Relaxed structures: In2SeS

The amount of Sb in a sheet of In2SeS was varied, by putting it in place of one S atom in cells of 36 and 16 atoms. In each cell the atoms and the in-plane lattice relaxed.

Sb substituting for S in a sheet of In2SeS, 11.1% Sb, spin-polarized, relaxed in PBEsol (GPAW):
36
Lattice="11.8651 0 0 -5.9325 10.2754 0 0 0 18.2625" pbc="T T F"
Se 5.933 3.425 6.441
Se -1.966 3.415 6.511
Se 1.966 3.415 6.511
Se -3.958 6.865 6.511
Se 0 6.85 6.513
Se 3.958 6.865 6.511
Se -1.992 10.27 6.511
Se 1.992 10.27 6.511
Se 0 0 6.714
In 5.933 1.157 7.772
In 0 4.57 7.824
In 3.968 4.559 7.772
In 7.897 4.559 7.772
In -1.975 7.99 7.824
In 1.975 7.99 7.824
In 2.035 1.175 7.89
In 9.83 1.175 7.89
In 5.933 7.926 7.89
In 5.933 1.157 10.532
In 3.968 4.559 10.532
In 7.897 4.559 10.532
In 0 4.57 10.593
In -1.975 7.99 10.593
In 1.975 7.99 10.593
In 2.065 1.192 10.691
In 9.8 1.192 10.691
In 5.933 7.891 10.691
S 5.933 3.425 11.673
S -2.017 3.506 11.714
S 2.017 3.506 11.714
S -3.905 6.775 11.714
S 3.905 6.775 11.714
S 0 6.85 11.707
S -1.888 10.27 11.714
S 1.888 10.27 11.714
Sb 0 0 12.057

Sb substituting for S in a sheet of In2SeS, 25% Sb, spin-polarized, relaxed in PBEsol (GPAW):
16
Lattice="8.0289 0 0 -4.0144 6.9532 0 0 0 18.2625" pbc="T T F"
Se 4.014 0.002 6.53
Se 2.009 3.475 6.53
Se 6.02 3.475 6.53
Se 0 0 6.606
In 2.028 1.171 7.828
In 6.001 1.171 7.828
In 0 4.635 7.793
In 4.014 4.612 7.828
In 2.005 1.158 10.622
In 6.024 1.158 10.622
In 0 4.635 10.555
In 4.014 4.638 10.622
S -2.002 3.48 11.613
S 2.002 3.48 11.613
S 0 6.947 11.613
Sb 0 0 12.098
